Relaxed structures: TiO2

In TiO2, every Ti atom was replaced by Zr or Hf. Each began in the structure of TiO2, and the atoms and the lattice relaxed within its symmetry.

HfO2 (C2/m), relaxed in PBEsol (ABINIT):
{"group": "C2/m", "cell": {"a": 13.057, "b": 3.94, "c": 6.95, "beta": 107.1}, "sites": [["Hf", "4i", 0.1012, 0, 0.7104], ["Hf", "4i", 0.1933, 0, 0.2877], ["O", "4i", 0.059, 0, 0.3774], ["O", "4i", 0.1303, 0, 0.0034], ["O", "4i", 0.1435, 0.5, 0.7073], ["O", "4i", 0.2391, 0.5, 0.3535]]}

ZrO2 (C2/m), held on the lattice of TiO2, relaxed in PBEsol (ABINIT):
{"group": "C2/m", "cell": {"a": 12.154, "b": 3.727, "c": 6.528, "beta": 106.96}, "sites": [["O", "4i", 0.0608, 0, 0.3945], ["O", "4i", 0.0905, 0, 0.0059], ["O", "4i", 0.1566, 0.5, 0.7889], ["O", "4i", 0.2375, 0.5, 0.3572], ["Zr", "4i", 0.1043, 0, 0.7251], ["Zr", "4i", 0.1887, 0, 0.2773]]}
